Trigonal Ir2Al2Ge from first principles

Ir2Al2Ge was modelled from Co2Al2Si (P-3m1) by replacing Si by Ge, then replacing Co by Ir.

Method
Structure relaxed by r2SCAN in our DFT code. Relaxed separately: the hybrid HSE06 (our DFT code), PBEsol (our DFT code) and the machine-learned potential MACE-MPA-0.

Computing times, on virtual CPUs of a shared Intel Xeon server
Method | k-points | One run
r2SCAN (our DFT code) | 12×12×8 | 50 s on 1 CPU
r2SCAN (VASP) | 12×12×8 | not given
PBEsol (our DFT code) | 12×12×8 | 32 s on 1 CPU
r2SCAN (our DFT code, second run) | 12×12×8 | 32 s on 1 CPU
HISS (our DFT code) | 10×10×7 | 33 s on 6 CPUs
HSE06 (our DFT code) | 10×10×7 | 35 s on 6 CPUs
RPA@PBEsol (VASP) | n/a | not given
MACE-MPA-0 | n/a | under 1 s on 1 CPU
One run is the wall time to compute the 5-atom cell from scratch, at fixed geometry with those k-points, plus any analysis of its bands, orbitals and charges, which differs between methods. The RPA's time for a cell covers about twenty starts of its program, on the primitive cell and several k-meshes, which count as one run.

HSE06 tends to make a metal's bands too wide and its moments too large, so a GGA is often nearer to measurement. The density of states is a broadened average over interpolated bands, and can be 20% or more from the value at the Fermi level itself.

Structure
data_Ir2Al2Ge
_symmetry_space_group_name_H-M 'P-3m1'
_symmetry_Int_Tables_number 164
_cell_length_a 4.153
_cell_length_b 4.153
_cell_length_c 5.215
_cell_angle_alpha 90
_cell_angle_beta 90
_cell_angle_gamma 120
loop_
_atom_site_label
_atom_site_fract_x
_atom_site_fract_y
_atom_site_fract_z
Al1 0.6667 0.3333 0.3649
Ge1 0 0 0
Ir1 0.3333 0.6667 0.1572

Stability
At 0 K, r2SCAN finds no imaginary vibration at the zone centre. The RPA's numerical error is about 5 meV per atom in a crystal with a clear gap and 15 in one without (40 in a magnetic metal), or at times three times that, so it doesn't resolve smaller differences. In RPA@PBEsol (VASP), at the r2SCAN geometry and so with some strain energy, this crystal's formation energy from the elements is −0.579 eV/atom.

Properties
Formation energy (eV/atom): r2SCAN gives −0.633, HSE06 gives −0.719, PBEsol gives −0.577, MACE-MPA-0 gives −0.590
Volume per atom (Å³): r2SCAN gives 15.58, HSE06 gives 15.48, PBEsol gives 15.52, MACE-MPA-0 gives 15.91
Bulk modulus (GPa): HSE06 gives 201, PBEsol gives 194, MACE-MPA-0 gives 185
Density of states at E_F (states/eV per atom): r2SCAN gives 0.36, HSE06 gives 0.30, PBEsol gives 0.39
Shear modulus (GPa): HSE06 gives 85, PBEsol gives 79, MACE-MPA-0 gives 71
Debye temperature from elasticity (K): HSE06 gives 372, PBEsol gives 358, MACE-MPA-0 gives 342
Highest phonon at Γ (cm⁻¹): r2SCAN gives 362, HSE06 gives 364, PBEsol gives 360, MACE-MPA-0 gives 294

It has no band gap in r2SCAN. It has none in HISS or HSE06 either.